Relaxed structures: BaSr4O5

The amount of Se in BaSr4O5 was varied, by putting it in place of one O atom (next to 2 Ba and 4 Sr) in cells of 50, 30 and 20 atoms. In each cell the atoms and the lattice relaxed.

Se substituting for O (next to 2 Ba and 4 Sr) in BaSr4O5 (C2/m), 4% Se, relaxed in HSE06:
50
Lattice="-4.5208 0 7.987 6.1901 -9.3341 -0.0049 6.1901 9.3341 -0.0049" pbc="T T T"
Ba 0.097 0 0.023
O 10.593 -1.875 0.841
Se 4.364 0 0.825
O 10.593 1.875 0.841
O 4.378 -3.776 0.886
O 4.378 3.776 0.886
Sr 2.85 -5.636 1.643
Sr 9.016 0 1.598
Sr 2.85 5.636 1.643
Sr 2.706 -2.092 1.751
Sr 2.706 2.092 1.751
O 7.281 -5.537 2.474
O 7.337 -1.874 2.468
O 1.038 0 2.524
O 7.337 1.874 2.468
O 7.281 5.537 2.474
Sr 5.596 -7.454 3.22
Sr 5.61 -3.719 3.23
Sr 5.61 3.719 3.23
Sr 5.596 7.454 3.22
Sr 5.724 0 3.373
O 10.088 0 3.923
O 3.918 -5.61 3.976
O 3.906 -1.919 4.043
O 3.906 1.919 4.043
O 3.918 5.61 3.976
Sr 2.248 -7.442 4.746
Sr 2.245 0 4.736
Sr 2.248 7.442 4.746
Sr 2.247 -3.787 4.767
Sr 2.247 3.787 4.767
O 6.742 -3.726 5.519
O 0.542 -1.896 5.481
O 0.542 1.896 5.481
O 6.742 3.726 5.519
O 6.754 0 5.571
Sr -1.218 0 6.148
Sr -1.152 -3.693 6.375
Sr 5.073 -1.877 6.355
Sr 5.073 1.877 6.355
Sr -1.152 3.693 6.375
O 3.383 -7.427 7.046
O 3.383 7.427 7.046
O 3.517 -3.796 7.094
O 3.479 0 7.116
O 3.517 3.796 7.094
Ba 1.841 -2.021 7.898
Ba 1.841 2.021 7.898
Ba 1.633 -5.62 7.968
Ba 1.633 5.62 7.968

Se substituting for O (next to 2 Ba and 4 Sr) in BaSr4O5 (C2/m), 4% Se, relaxed in PBEsol:
50
Lattice="-4.4907 0 7.9341 6.1475 -9.2672 -0.0057 6.1475 9.2672 -0.0057" pbc="T T T"
Ba 0.1 0 0.023
O 10.517 -1.862 0.832
Se 4.336 0 0.812
O 10.517 1.862 0.832
O 4.343 -3.742 0.88
O 4.343 3.742 0.88
Sr 2.826 -5.592 1.63
Sr 8.945 0 1.583
Sr 2.826 5.592 1.63
Sr 2.681 -2.067 1.741
Sr 2.681 2.067 1.741
O 7.277 -1.858 2.449
O 7.277 1.858 2.449
O 7.225 -5.493 2.459
O 1.034 0 2.508
O 7.225 5.493 2.459
Sr 5.555 -7.4 3.193
Sr 5.568 -3.689 3.206
Sr 5.568 3.689 3.206
Sr 5.555 7.4 3.193
Sr 5.676 0 3.349
O 3.891 -5.57 3.947
O 10.015 0 3.888
O 3.891 5.57 3.947
O 3.878 -1.9 4.015
O 3.878 1.9 4.015
Sr 2.232 -7.391 4.715
Sr 2.234 -3.76 4.738
Sr 2.23 0 4.715
Sr 2.234 3.76 4.738
Sr 2.232 7.391 4.715
O 0.539 -1.877 5.445
O 0.539 1.877 5.445
O 6.698 -3.7 5.482
O 6.711 0 5.539
O 6.698 3.7 5.482
Sr -1.203 0 6.103
Sr -1.136 -3.663 6.333
Sr 5.043 -1.865 6.315
Sr 5.043 1.865 6.315
Sr -1.136 3.663 6.333
O 3.361 -7.375 6.999
O 3.502 -3.775 7.041
O 3.502 3.775 7.041
O 3.361 7.375 6.999
O 3.448 0 7.072
Ba 1.827 -2.012 7.849
Ba 1.827 2.012 7.849
Ba 1.625 -5.578 7.916
Ba 1.625 5.578 7.916

Se substituting for O (next to 2 Ba and 4 Sr) in BaSr4O5 (C2/m), 4% Se, relaxed in r2SCAN:
50
Lattice="-4.5271 0 7.9981 6.1977 -9.3429 -0.0055 6.1977 9.3429 -0.0055" pbc="T T T"
Ba 0.094 0 0.023
O 10.6 -1.876 0.843
Se 4.373 0 0.823
O 10.6 1.876 0.843
O 4.378 -3.775 0.889
O 4.378 3.775 0.889
Sr 2.847 -5.638 1.644
Sr 9.016 0 1.599
Sr 2.847 5.638 1.644
Sr 2.7 -2.085 1.75
Sr 2.7 2.085 1.75
O 7.286 -5.538 2.479
O 7.342 -1.874 2.473
O 1.044 0 2.528
O 7.342 1.874 2.473
O 7.286 5.538 2.479
Sr 5.598 -7.46 3.22
Sr 5.612 -3.719 3.233
Sr 5.612 3.719 3.233
Sr 5.598 7.46 3.22
Sr 5.722 0 3.38
O 10.097 0 3.922
O 3.924 -5.615 3.98
O 3.91 -1.917 4.049
O 3.91 1.917 4.049
O 3.924 5.615 3.98
Sr 2.251 -7.451 4.753
Sr 2.253 -3.79 4.773
Sr 2.249 0 4.751
Sr 2.253 3.79 4.773
Sr 2.251 7.451 4.753
O 6.751 -3.731 5.524
O 0.544 -1.895 5.485
O 0.544 1.895 5.485
O 6.751 3.731 5.524
O 6.767 0 5.582
Sr -1.216 0 6.154
Sr -1.145 -3.695 6.383
Sr 5.083 -1.88 6.366
Sr 5.083 1.88 6.366
Sr -1.145 3.695 6.383
O 3.395 -7.435 7.056
O 3.533 -3.804 7.1
O 3.486 0 7.125
O 3.533 3.804 7.1
O 3.395 7.435 7.056
Ba 1.844 -2.03 7.91
Ba 1.844 2.03 7.91
Ba 1.636 -5.624 7.979
Ba 1.636 5.624 7.979

Se substituting for O (next to 2 Ba and 4 Sr) in BaSr4O5 (C2/m), 4% Se, relaxed in r2SCAN+D4:
50
Lattice="-4.5167 0 7.9792 6.1833 -9.3206 -0.0056 6.1833 9.3206 -0.0056" pbc="T T T"
Ba 0.094 0 0.024
O 10.574 -1.871 0.841
Se 4.363 0 0.821
O 10.574 1.871 0.841
O 4.367 -3.765 0.886
O 4.367 3.765 0.886
Sr 2.839 -5.624 1.639
Sr 8.992 0 1.594
Sr 2.839 5.624 1.639
Sr 2.691 -2.079 1.745
Sr 2.691 2.079 1.745
O 7.267 -5.523 2.474
O 7.323 -1.869 2.467
O 1.043 0 2.521
O 7.323 1.869 2.467
O 7.267 5.523 2.474
Sr 5.584 -7.442 3.211
Sr 5.598 -3.709 3.224
Sr 5.598 3.709 3.224
Sr 5.584 7.442 3.211
Sr 5.707 0 3.373
O 10.073 0 3.911
O 3.915 -5.602 3.971
O 3.901 -1.911 4.04
O 3.901 1.911 4.04
O 3.915 5.602 3.971
Sr 2.246 -7.433 4.742
Sr 2.244 0 4.741
Sr 2.246 7.433 4.742
Sr 2.248 -3.781 4.762
Sr 2.248 3.781 4.762
O 6.736 -3.722 5.511
O 0.543 -1.89 5.472
O 0.543 1.89 5.472
O 6.736 3.722 5.511
O 6.752 0 5.57
Sr -1.212 0 6.138
Sr -1.14 -3.685 6.367
Sr 5.072 -1.876 6.351
Sr 5.072 1.876 6.351
Sr -1.14 3.685 6.367
O 3.389 -7.418 7.041
O 3.389 7.418 7.041
O 3.528 -3.796 7.082
O 3.478 0 7.108
O 3.528 3.796 7.082
Ba 1.84 -2.026 7.891
Ba 1.84 2.026 7.891
Ba 1.632 -5.611 7.96
Ba 1.632 5.611 7.96

Se substituting for O (next to 2 Ba and 4 Sr) in BaSr4O5 (C2/m), 6.67% Se, relaxed in HSE06:
30
Lattice="6.2151 -5.6345 -0.0097 6.2151 5.6345 -0.0097 -4.5452 0 8.0715" pbc="T T T"
Ba 0.084 0 0.051
Se 4.381 0 0.822
O 4.392 -3.785 0.874
O 4.392 3.785 0.874
Sr 9.053 0 1.6
Sr 2.753 -2.077 1.837
Sr 2.753 2.077 1.837
O 7.325 -1.86 2.51
O 7.325 1.86 2.51
O 1.058 0 2.551
Sr 5.619 -3.736 3.242
Sr 5.619 3.736 3.242
Sr 5.727 0 3.422
O 10.116 0 3.935
O 3.922 -1.917 4.071
O 3.922 1.917 4.071
Sr 2.245 -3.775 4.814
Sr 2.251 0 4.8
Sr 2.245 3.775 4.814
O 0.548 -1.917 5.529
O 0.548 1.917 5.529
O 6.78 0 5.644
Sr -1.228 0 6.197
Sr 5.089 -1.912 6.442
Sr 5.089 1.912 6.442
O 3.44 -3.783 7.043
O 3.44 3.783 7.043
O 3.469 0 7.174
Ba 1.824 -2.016 7.948
Ba 1.824 2.016 7.948

Se substituting for O (next to 2 Ba and 4 Sr) in BaSr4O5 (C2/m), 6.67% Se, relaxed in PBEsol:
30
Lattice="6.1691 -5.591 -0.0101 6.1691 5.591 -0.0101 -4.5121 0 8.0177" pbc="T T T"
Ba 0.097 0 0.048
Se 4.349 0 0.807
O 4.353 -3.75 0.864
O 4.353 3.75 0.864
Sr 8.976 0 1.586
Sr 2.728 -2.053 1.828
Sr 2.728 2.053 1.828
O 7.256 -1.841 2.49
O 1.054 0 2.534
O 7.256 1.841 2.49
Sr 5.574 -3.706 3.216
Sr 5.574 3.706 3.216
Sr 5.673 0 3.4
O 10.039 0 3.896
O 3.892 -1.899 4.041
O 3.892 1.899 4.041
Sr 2.228 -3.748 4.783
Sr 2.236 0 4.782
Sr 2.228 3.748 4.783
O 0.547 -1.901 5.492
O 0.547 1.901 5.492
O 6.732 0 5.614
Sr -1.205 0 6.148
Sr 5.058 -1.901 6.405
Sr 5.058 1.901 6.405
O 3.421 -3.763 6.986
O 3.421 3.763 6.986
O 3.438 0 7.129
Ba 1.815 -2.007 7.905
Ba 1.815 2.007 7.905

Se substituting for O (next to 2 Ba and 4 Sr) in BaSr4O5 (C2/m), 6.67% Se, relaxed in r2SCAN:
30
Lattice="6.2216 -5.6386 -0.0106 6.2216 5.6386 -0.0106 -4.5511 0 8.0821" pbc="T T T"
Ba 0.087 0 0.05
Se 4.388 0 0.821
O 4.389 -3.785 0.874
O 4.389 3.785 0.874
Sr 9.049 0 1.6
Sr 2.746 -2.071 1.835
Sr 2.746 2.071 1.835
O 7.324 -1.858 2.515
O 7.324 1.858 2.515
O 1.064 0 2.554
Sr 5.618 -3.737 3.242
Sr 5.618 3.737 3.242
Sr 5.723 0 3.43
O 10.124 0 3.931
O 3.926 -1.916 4.076
O 3.926 1.916 4.076
Sr 2.249 -3.779 4.819
Sr 2.254 0 4.814
Sr 2.249 3.779 4.819
O 0.55 -1.917 5.533
O 0.55 1.917 5.533
O 6.792 0 5.656
Sr -1.218 0 6.2
Sr 5.098 -1.915 6.453
Sr 5.098 1.915 6.453
O 3.456 -3.791 7.049
O 3.456 3.791 7.049
O 3.476 0 7.181
Ba 1.828 -2.024 7.961
Ba 1.828 2.024 7.961

Se substituting for O (next to 2 Ba and 4 Sr) in BaSr4O5 (C2/m), 6.67% Se, relaxed in r2SCAN+D4:
30
Lattice="6.2069 -5.625 -0.011 6.2069 5.625 -0.011 -4.5408 0 8.0616" pbc="T T T"
Ba 0.087 0 0.05
Se 4.379 0 0.819
O 4.377 -3.775 0.872
O 4.377 3.775 0.872
Sr 9.025 0 1.594
Sr 2.737 -2.066 1.828
Sr 2.737 2.066 1.828
O 7.304 -1.851 2.508
O 1.061 0 2.547
O 7.304 1.851 2.508
Sr 5.603 -3.727 3.232
Sr 5.603 3.727 3.232
Sr 5.708 0 3.422
O 10.099 0 3.919
O 3.915 -1.911 4.066
O 3.915 1.911 4.066
Sr 2.244 -3.77 4.806
Sr 2.25 0 4.801
Sr 2.244 3.77 4.806
O 0.549 -1.912 5.518
O 0.549 1.912 5.518
O 6.777 0 5.644
Sr -1.213 0 6.182
Sr 5.087 -1.91 6.437
Sr 5.087 1.91 6.437
O 3.452 -3.784 7.033
O 3.452 3.784 7.033
O 3.467 0 7.163
Ba 1.823 -2.021 7.941
Ba 1.823 2.021 7.941

Se substituting for O (next to 2 Ba and 4 Sr) in BaSr4O5 (C2/m), 10% Se, relaxed in HSE06:
20
Lattice="6.2304 1.8904 -0.0025 -0.0022 7.5688 0.021 1.6773 -1.8703 8.1771" pbc="T T T"
Se 4.392 7.61 0.818
O 4.349 3.821 0.953
Sr 2.714 5.511 1.832
Sr 2.802 2.102 1.942
O 1.081 0.048 2.567
O 1.096 3.776 2.616
Sr 5.631 3.787 3.301
Sr 5.727 7.641 3.468
O 3.943 1.949 4.113
O 3.889 5.638 4.088
Sr 2.269 0.026 4.808
Sr 2.233 3.774 5.003
O 6.761 3.786 5.635
O 6.811 7.594 5.66
Sr 5.055 5.688 6.272
Sr 5.101 1.893 6.577
O 3.468 0.049 7.012
O 3.383 3.727 7.25
Ba 1.768 1.719 8.073
Ba 2.027 5.773 8.159

Se substituting for O (next to 2 Ba and 4 Sr) in BaSr4O5 (C2/m), 10% Se, relaxed in PBEsol:
20
Lattice="6.1828 1.876 -0.0043 -0.0008 7.5067 0.0195 1.6621 -1.856 8.1151" pbc="T T T"
Se 4.364 7.549 0.805
O 4.308 3.792 0.938
Sr 2.682 5.474 1.807
Sr 2.771 2.08 1.923
O 1.067 0.047 2.543
O 1.069 3.748 2.596
Sr 5.58 3.756 3.271
Sr 5.678 7.576 3.439
O 3.855 5.592 4.048
O 3.91 1.934 4.075
Sr 2.253 0.025 4.773
Sr 2.218 3.742 4.967
O 6.712 3.755 5.592
O 6.766 7.533 5.626
Sr 5.025 5.642 6.223
Sr 5.076 1.877 6.535
O 3.457 0.047 6.945
O 3.355 3.694 7.206
Ba 1.762 1.696 8.024
Ba 2.015 5.731 8.096

Se substituting for O (next to 2 Ba and 4 Sr) in BaSr4O5 (C2/m), 10% Se, relaxed in r2SCAN:
20
Lattice="6.2367 1.8942 -0.0058 0.0005 7.5751 0.0189 1.6745 -1.8734 8.1793" pbc="T T T"
Se 4.402 7.614 0.819
O 4.348 3.82 0.945
Sr 2.701 5.522 1.816
Sr 2.792 2.099 1.932
O 1.08 0.048 2.567
O 1.085 3.781 2.622
Sr 5.626 3.791 3.296
Sr 5.728 7.645 3.47
O 3.944 1.952 4.112
O 3.89 5.643 4.082
Sr 2.272 0.027 4.807
Sr 2.236 3.776 5
O 6.77 3.789 5.631
O 6.827 7.605 5.668
Sr 5.06 5.69 6.275
Sr 5.116 1.897 6.579
O 3.489 0.047 7.008
O 3.396 3.731 7.258
Ba 1.776 1.715 8.078
Ba 2.017 5.787 8.154

Se substituting for O (next to 2 Ba and 4 Sr) in BaSr4O5 (C2/m), 10% Se, relaxed in r2SCAN+D4:
20
Lattice="6.2216 1.8901 -0.0064 0.0011 7.5568 0.0184 1.6696 -1.8693 8.1565" pbc="T T T"
Se 4.394 7.595 0.816
O 4.338 3.81 0.94
Sr 2.69 5.51 1.807
Sr 2.782 2.094 1.923
O 1.077 0.047 2.559
O 1.078 3.772 2.615
Sr 5.61 3.782 3.284
Sr 5.712 7.626 3.461
O 3.934 1.948 4.1
O 3.879 5.63 4.068
Sr 2.267 0.028 4.793
Sr 2.231 3.767 4.986
O 6.754 3.779 5.615
O 6.813 7.587 5.655
Sr 5.048 5.675 6.257
Sr 5.106 1.893 6.56
O 3.486 0.047 6.99
O 3.39 3.722 7.241
Ba 1.773 1.709 8.057
Ba 2.01 5.775 8.131
